Relaxed structures: ScNi4Cu

One point defect at a time was put into ScNi4Cu: Ni vacancy; Cu-on-Ni antisite; Sc-on-Cu antisite. The perfect cell has 24 atoms. Its lattice was held, and the atoms relaxed.

A neutral Ni vacancy in ScNi4Cu (F-43m), 24-atom cell, spin-polarized, relaxed in r2SCAN:
{"group": "R3m", "cell": {"a": 9.397, "c": 11.509}, "sites": [["Cu", "3a", 0, 0, 0.7507], ["Cu", "9b", 0.0063, 0.5032, 0.7506], ["Ni", "9b", 0.0008, 0.5004, 0.3758], ["Ni", "9b", 0.0814, 0.1629, 0.5385], ["Ni", "9b", 0.1655, 0.0827, 0.2105], ["Ni", "18c", 0.0009, 0.2518, 0.8747], ["Sc", "3a", 0, 0, 0.9985], ["Sc", "9b", 0.0012, 0.5006, 0.0003]]}

A neutral Ni vacancy in ScNi4Cu (F-43m), 24-atom cell, spin-polarized, relaxed in PBEsol:
{"group": "R3m", "cell": {"a": 9.361, "c": 11.464}, "sites": [["Cu", "3a", 0, 0, 0.7503], ["Cu", "9b", 0.0059, 0.5029, 0.7508], ["Ni", "9b", 0.0014, 0.5007, 0.3755], ["Ni", "9b", 0.0816, 0.1633, 0.5378], ["Ni", "9b", 0.1656, 0.0828, 0.2109], ["Ni", "18c", 0.0007, 0.2515, 0.8749], ["Sc", "3a", 0, 0, 0.9994], ["Sc", "9b", 0.0023, 0.5012, 0.0002]]}

A neutral Cu-on-Ni antisite in ScNi4Cu (F-43m), 24-atom cell, relaxed in r2SCAN:
{"group": "R3m", "cell": {"a": 9.397, "c": 11.509}, "sites": [["Cu", "3a", 0, 0, 0.3759], ["Cu", "3a", 0, 0, 0.7504], ["Cu", "9b", 0.0015, 0.5008, 0.7501], ["Ni", "9b", 0.0829, 0.1658, 0.5435], ["Ni", "9b", 0.1669, 0.3339, 0.709], ["Ni", "9b", 0.1677, 0.0839, 0.2065], ["Ni", "18c", 0.0011, 0.2506, 0.8746], ["Sc", "3a", 0, 0, 0.999], ["Sc", "9b", 0.1676, 0.3352, 0.3332]]}

A neutral Cu-on-Ni antisite in ScNi4Cu (F-43m), 24-atom cell, relaxed in PBEsol:
{"group": "R3m", "cell": {"a": 9.361, "c": 11.464}, "sites": [["Cu", "3a", 0, 0, 0.3759], ["Cu", "3a", 0, 0, 0.7505], ["Cu", "9b", 0.0016, 0.5008, 0.7501], ["Ni", "9b", 0.0829, 0.1659, 0.5434], ["Ni", "9b", 0.1669, 0.3339, 0.7089], ["Ni", "9b", 0.1676, 0.0838, 0.2067], ["Ni", "18c", 0.0009, 0.2505, 0.8746], ["Sc", "3a", 0, 0, 0.9991], ["Sc", "9b", 0.1676, 0.3351, 0.3332]]}

A neutral Sc-on-Cu antisite in ScNi4Cu (F-43m), 24-atom cell, relaxed in r2SCAN:
{"group": "P-43m", "cell": {"a": 6.645}, "sites": [["Cu", "3c", 0, 0.5, 0.5], ["Ni", "4e", 0.373, 0.373, 0.373], ["Ni", "12i", 0.1257, 0.1257, 0.3756], ["Sc", "1a", 0, 0, 0], ["Sc", "4e", 0.2599, 0.2599, 0.7401]]}

A neutral Sc-on-Cu antisite in ScNi4Cu (F-43m), 24-atom cell, relaxed in PBEsol:
{"group": "P-43m", "cell": {"a": 6.619}, "sites": [["Cu", "3c", 0, 0.5, 0.5], ["Ni", "4e", 0.3733, 0.3733, 0.3733], ["Ni", "12i", 0.1257, 0.1257, 0.3758], ["Sc", "1a", 0, 0, 0], ["Sc", "4e", 0.2597, 0.2597, 0.7403]]}
